Crystal record: Rb2I3Br (C2/m)

This crystal was built from KBr2 (C2/m) by replacing 75% of the Br by I in an ordered pattern, then replacing K by Rb.

Method
The geometry is from PBEsol (GPAW, 500 eV cutoff) under symmetry constraints. Single-point runs followed with the hybrid HSE06 (Quantum ESPRESSO) and TASK (VASP).

Computing times, on virtual CPUs of a shared Intel Xeon server
Method | k-points | One run
PBEsol (GPAW) | 6×6×2 | 98 s on 2 CPUs
TASK (VASP) | 6×6×2 | not given
HSE06 (Quantum ESPRESSO) | 4×4×1 | not given
DD-RSH-CAM (VASP) | 4×4×1 | not given
One run is the wall time to compute the 6-atom cell from scratch, at fixed geometry with those k-points, plus any analysis of its bands, orbitals and charges, which differs between methods. One run of DD-RSH-CAM (VASP) leaves out the run for its permittivity.

The HSE06 k-mesh misses a band edge, which was reached by a step of 0.44 eV along the PBEsol bands. Spin-orbit coupling is left out of the properties listed below, though the crystal holds I. The formation energy's elemental references include the Br2 molecule and the I2 molecule. TASK is a meta-GGA for band gaps, whose exchange depends strongly on the kinetic energy density, with LDA correlation.

Structure
The crystal is monoclinic (C2/m). Its primitive cell in JSON:
{"lattice_angstrom": [[5.04, -2.7375, -0.0465], [5.04, 2.7375, -0.0465], [-4.5355, 0.0, 11.9389]], "species": ["Rb", "Rb", "Br", "I", "I", "I"], "fractional": [[0.2452, 0.2452, 0.6563], [0.7548, 0.7548, 0.3437], [0.0, 0.0, 0.0], [0.5, 0.5, 0.5], [0.0217, 0.0217, 0.2201], [0.9783, 0.9783, 0.7799]]}

Properties
Property | Method and value
Band gap (eV) | PBEsol gives 1.82, HSE06 gives 2.80, TASK gives 2.48
Formation energy (eV/atom) | PBEsol gives −1.177
Volume per atom (Å³) | PBEsol gives 54.71
Harmonic-mean electron mass (m_e) | PBEsol gives 0.703

In PBEsol the gap is indirect; the valence edge is mainly I p and Br p; the conduction edge is mainly Br p and I p. The hybrid DD-RSH-CAM in the program VASP disagrees on the band gap, giving 4.25 eV. Local-orbital LDA in the program SIESTA has no result, as its relaxation didn't settle in 14 steps. r2SCAN in the program VASP has no result, as its relaxation didn't settle in 14 steps.